Ru2PtCoAl (I4mm)

This crystal was modelled from Ru2PtCuAl (I4mm; itself made from Ru2Al3 by substitution) by replacing Cu by Co.

The geometry is from PBEsol (Quantum ESPRESSO, 50 Ry cutoff) under symmetry constraints. Single-point runs followed with r2SCAN (VASP). Values from PBE (VASP) follow a separate relaxation.

Computing times, on virtual CPUs of a shared server
Method | k-points | One run
PBEsol (Quantum ESPRESSO) | 12×12×12 | 3.7 min on 8 CPUs
PBE (VASP) | 12×12×12 | not given
r2SCAN (VASP) | 12×12×12 | not given
One run is the wall time to compute the 5-atom cell from scratch, at fixed geometry with those k-points, plus any analysis of its bands, orbitals and charges, which differs between methods.

The cell's proportions changed by 24% as it relaxed. The density of states is a broadened average over interpolated bands, and can be 20% or more from the value at the Fermi level itself. The spins were started parallel, and another order may lie lower.

The crystal is tetragonal (I4mm). Its primitive cell in POSCAR format:
Ru2PtCoAl
1.0
0 -2.722 0
-2.722 0 0
1.361 -1.361 -8.8794
Al Co Ru Pt
1 1 2 1
Direct
0.003 0.997 0.9939
0.1934 0.8066 0.6132
0.604 0.396 0.7919
0.4034 0.5966 0.1932
0.7961 0.2039 0.4078

Property | PBEsol | r2SCAN | PBE
Formation energy (eV/atom) | −0.103 | n/a | −0.120
Spin moment per atom (μB) | 0.35 | 0.71 | 0.41
Volume per atom (Å³) | 13.16 | n/a | 13.59
Density of states at E_F (states/eV per atom) | 1.23 | 0.99 | 1.28

It has no band gap in PBEsol, and the states at the Fermi level are mainly Ru d and Co d. The machine-learned potential SevenNet-l3i5 has no result, as it relaxes the crystal to another structure.